Crystal record: LaFeS3 (R3m)

This crystal was modelled from BiFeO3 (R3m) by replacing Bi by La, then replacing O by S.

How was it computed?
VASP relaxed the cell in PBE, with PBE PAW potentials (S, Fe, La), a 520 eV cutoff, Gaussian smearing of 0.1 eV.

Computing times, on virtual CPUs of a shared server
Method | k-points | One run
PBE (VASP) | 6×6×6 | 2.6 min on 6 CPUs
One run is the wall time to compute the 10-atom cell from scratch, at fixed geometry with those k-points, plus any analysis of its bands, orbitals and charges, which differs between methods.

A machine-learned potential finds that this structure, once disturbed, distorts and gains at least 80 meV per atom. The density of states is a broadened average over interpolated bands, and can be 20% or more from the value at the Fermi level itself. The formation energy's elemental references include the S8 molecule. Bulk LaFeS3 was computed with one antiparallel order, which can lower its symmetry. At its relaxed geometry under PBE, the parallel order ends about 30 meV per magnetic atom higher, and no other order was tried.

What does the calculation predict?
Property | PBE
Formation energy (eV/atom) | −1.054
Volume per atom (Å³) | 20.19
Density of states within 0.4 eV of E_F (states/eV per atom) | 0.58

It has no band gap in PBE, and the states at the Fermi level are mainly Fe d.

Where are the atoms?
The crystal is trigonal (R3m). Its 10-atom cell in JSON:
{"lattice_angstrom": [[3.2296, -5.5938, 0.0], [3.2296, 5.5938, 0.0], [3.2296, -1.8646, 5.5873]], "species": ["S", "S", "S", "S", "S", "S", "Fe", "Fe", "La", "La"], "fractional": [[0.0548, 0.7862, 0.159], [0.5724, 0.7862, 0.159], [0.0548, 0.2685, 0.159], [0.0548, 0.2862, 0.659], [0.5724, 0.2862, 0.659], [0.0548, 0.7685, 0.659], [0.0904, 0.5452, 0.3645], [0.0904, 0.0452, 0.8645], [0.5005, 0.7503, 0.7492], [0.5005, 0.2503, 0.2492]]}